Crystal record: PdSiGe (I-4m2)

PdSiGe was built from PdPtGe (I-4m2; itself made from Pt2Si by substitution) by replacing Pt by Si.

Structure relaxed by PBEsol in a DFT program. Relaxed separately: the machine-learned potential PET-OMat-S.

Computing times, on virtual CPUs of a shared Intel Xeon (Granite Rapids) server
Method | k-points | One run
PBEsol | 13×13×13 | 50 s on 1 CPU
r2SCAN | 13×13×13 | 1.9 min on 2 CPUs
PET-OMat-S | n/a | under 1 s on 1 CPU
One run is the wall time to compute the 3-atom cell from scratch, at fixed geometry with those k-points, plus any analysis of its bands, orbitals and charges, which differs between methods.

The cell's proportions changed by 35% as it relaxed. A machine-learned potential finds that this structure, once disturbed, distorts and gains at least 154 meV per atom. The plasma energy is the unscreened one, from the bands' slopes on the Fermi surface, which was sampled on a fine grid of its own, and not on the k-mesh. It is not the plasmon's energy, which is shifted by transitions between bands. Among metals that have been measured, Drude fits to optical data mostly come within 10% of such values for simple and noble metals. They are up to about 40% lower for transition metals and their compounds, and lower still for strongly correlated ones. The mean over directions is a root mean square. The product ρλ of resistivity and mean free path follows from the Fermi surface alone, which was sampled on a fine grid of its own, and not on the k-mesh. It assumes one mean free path λ for all electrons, and gives neither ρ nor λ by itself. The smaller it is, the less resistivity a thin film's or wire's surfaces add. As a guide to real films it is rough: among metals that have been measured, fits to resistivity against thickness match it for some, and are larger for most, at times tenfold. The mean over directions is a harmonic one.

The crystal is tetragonal (I-4m2). Its primitive cell in extended XYZ format, in Å:
3
Lattice="-1.8214 1.8214 3.8085 1.8214 -1.8214 3.8085 1.8214 1.8214 -3.8085" pbc="T T T"
Ge 0 0 0
Pd 0 1.821 1.904
Si 1.821 0 1.904

Property | Method and value
Formation energy (eV/atom) | PBEsol gives −0.021, PET-OMat-S gives 0.017
Volume per atom (Å³) | PBEsol gives 16.85, PET-OMat-S gives 17.70
Drude plasma energy (mean over directions), in eV | PBEsol gives 7.10
Resistivity times mean free path, ρλ (mean over directions), in 10⁻¹⁶ Ω m² | PBEsol gives 8.13

It has no band gap in PBEsol, and the states at the Fermi level are mainly Si p, Ge p and Pd d.

At 0 K, PBEsol finds no imaginary vibration at the zone centre, though PET-OMat-S finds it unstable, with imaginary vibration at the zone centre (down to 34i cm⁻¹).